Relaxed structures: IrSnSe

Superlattices of IrSnSe and IrSnS were built with (010) interfaces. Each has n planes of Se and then n of S, and n was varied. Indices refer to the conventional cell of the ordered crystal (P21/c). Each stands free: its atoms and lattice relaxed, so the two kinds of layer share one in-plane lattice. The two pure crystals are given unstrained, in the same structure.

IrSnSe (P21/c), relaxed in HSE06:
{"group": "P2_1/c", "cell": {"a": 6.4, "b": 6.348, "c": 6.431, "beta": 113.1}, "sites": [["Ir", "4e", 0.2907, 0.0074, 0.8039], ["Se", "4e", 0.3487, 0.1298, 0.186], ["Sn", "4e", 0.1421, 0.6396, 0.8806]]}

IrSnSe (P21/c), relaxed in PBEsol:
{"group": "P2_1/c", "cell": {"a": 6.407, "b": 6.342, "c": 6.436, "beta": 113.32}, "sites": [["Ir", "4e", 0.291, 0.0081, 0.8035], ["Se", "4e", 0.3479, 0.1309, 0.186], ["Sn", "4e", 0.1418, 0.6407, 0.8804]]}

IrSnSe (P21/c), relaxed in r2SCAN+SOC:
{"group": "P2_1/c", "cell": {"a": 6.443, "b": 6.377, "c": 6.474, "beta": 113.1}, "sites": [["Ir", "4e", 0.2893, 0.0063, 0.8025], ["Se", "4e", 0.3483, 0.1306, 0.185], ["Sn", "4e", 0.1416, 0.6393, 0.8803]]}

Ir2Sn2SeS (Pc), 2 + 2 superlattice, relaxed in PBEsol:
{"group": "Pc", "cell": {"a": 6.319, "b": 6.257, "c": 6.336, "beta": 112.48}, "sites": [["Ir", "2a", 0.2988, 0.2556, 0.3021], ["Ir", "2a", 0.7076, 0.231, 0.6926], ["S", "2a", 0.6497, 0.1177, 0.3163], ["Se", "2a", 0.3487, 0.3802, 0.6853], ["Sn", "2a", 0.1415, 0.109, 0.8789], ["Sn", "2a", 0.8537, 0.3843, 0.1248]]}

Ir2Sn2SeS (Pc), 2 + 2 superlattice, relaxed in r2SCAN:
{"group": "Pc", "cell": {"a": 6.349, "b": 6.293, "c": 6.375, "beta": 112.32}, "sites": [["Ir", "2a", 0.2966, 0.2541, 0.3018], ["Ir", "2a", 0.7093, 0.234, 0.6934], ["S", "2a", 0.6492, 0.119, 0.3166], ["Se", "2a", 0.3494, 0.38, 0.6849], ["Sn", "2a", 0.1418, 0.1106, 0.8792], ["Sn", "2a", 0.8536, 0.383, 0.1241]]}

Ir2Sn2SeS (Pc), 2 + 2 superlattice, relaxed in r2SCAN+SOC:
{"group": "Pc", "cell": {"a": 6.354, "b": 6.292, "c": 6.376, "beta": 112.34}, "sites": [["Ir", "2a", 0.2968, 0.2541, 0.3017], ["Ir", "2a", 0.7092, 0.2339, 0.6935], ["S", "2a", 0.6493, 0.1189, 0.3167], ["Se", "2a", 0.3493, 0.3801, 0.6848], ["Sn", "2a", 0.1415, 0.1104, 0.8791], ["Sn", "2a", 0.854, 0.3831, 0.1241]]}

Ir2Sn2SeS (P-1), 4 + 4 superlattice, relaxed in PBEsol:
{"group": "P-1", "cell": {"a": 6.317, "b": 6.335, "c": 12.51, "alpha": 89.99, "beta": 89.96, "gamma": 67.5}, "sites": [["Ir", "2i", 0.2905, 0.6964, 0.5031], ["Ir", "2i", 0.2944, 0.1947, 0.2378], ["Ir", "2i", 0.2966, 0.1957, 0.7499], ["Ir", "2i", 0.2998, 0.6944, 0.0089], ["S", "2i", 0.3529, 0.3186, 0.0651], ["S", "2i", 0.3533, 0.818, 0.1822], ["Se", "2i", 0.3457, 0.3124, 0.5661], ["Se", "2i", 0.3462, 0.8127, 0.6863], ["Sn", "2i", 0.1417, 0.6201, 0.8243], ["Sn", "2i", 0.1419, 0.1211, 0.4263], ["Sn", "2i", 0.1464, 0.626, 0.3131], ["Sn", "2i", 0.1465, 0.1247, 0.9362]]}

Ir2Sn2SeS (P-1), 4 + 4 superlattice, relaxed in r2SCAN:
{"group": "P-1", "cell": {"a": 6.348, "b": 6.374, "c": 12.584, "alpha": 89.99, "beta": 89.97, "gamma": 67.67}, "sites": [["Ir", "2i", 0.289, 0.6972, 0.5023], ["Ir", "2i", 0.2924, 0.1954, 0.2394], ["Ir", "2i", 0.2948, 0.1961, 0.7506], ["Ir", "2i", 0.2978, 0.6947, 0.0075], ["S", "2i", 0.3534, 0.3183, 0.0646], ["S", "2i", 0.3536, 0.818, 0.1827], ["Se", "2i", 0.3464, 0.3132, 0.5658], ["Se", "2i", 0.347, 0.8132, 0.6866], ["Sn", "2i", 0.142, 0.6196, 0.8233], ["Sn", "2i", 0.142, 0.1207, 0.4273], ["Sn", "2i", 0.1464, 0.6255, 0.3127], ["Sn", "2i", 0.1465, 0.124, 0.9365]]}

Ir2Sn2SeS (P-1), 4 + 4 superlattice, relaxed in r2SCAN+SOC:
{"group": "P-1", "cell": {"a": 6.352, "b": 6.376, "c": 12.581, "alpha": 89.99, "beta": 89.97, "gamma": 67.66}, "sites": [["Ir", "2i", 0.289, 0.6972, 0.5023], ["Ir", "2i", 0.2927, 0.1955, 0.2392], ["Ir", "2i", 0.2949, 0.1963, 0.7506], ["Ir", "2i", 0.298, 0.695, 0.0076], ["S", "2i", 0.3532, 0.3186, 0.0647], ["S", "2i", 0.3536, 0.8182, 0.1826], ["Se", "2i", 0.3464, 0.3134, 0.5659], ["Se", "2i", 0.3468, 0.8135, 0.6865], ["Sn", "2i", 0.1416, 0.6197, 0.8234], ["Sn", "2i", 0.1419, 0.1209, 0.4272], ["Sn", "2i", 0.1461, 0.1239, 0.9364], ["Sn", "2i", 0.1461, 0.6254, 0.3127]]}

IrSnS (P21/c), relaxed in PBEsol:
{"group": "P2_1/c", "cell": {"a": 6.232, "b": 6.162, "c": 6.233, "beta": 111.68}, "sites": [["Ir", "4e", 0.2994, 0.0164, 0.8056], ["S", "4e", 0.3514, 0.1317, 0.183], ["Sn", "4e", 0.1463, 0.6339, 0.8733]]}

IrSnS (P21/c), relaxed in r2SCAN+SOC:
{"group": "P2_1/c", "cell": {"a": 6.264, "b": 6.199, "c": 6.275, "beta": 111.57}, "sites": [["Ir", "4e", 0.2977, 0.014, 0.8053], ["S", "4e", 0.3518, 0.1308, 0.183], ["Sn", "4e", 0.1461, 0.6329, 0.8742]]}
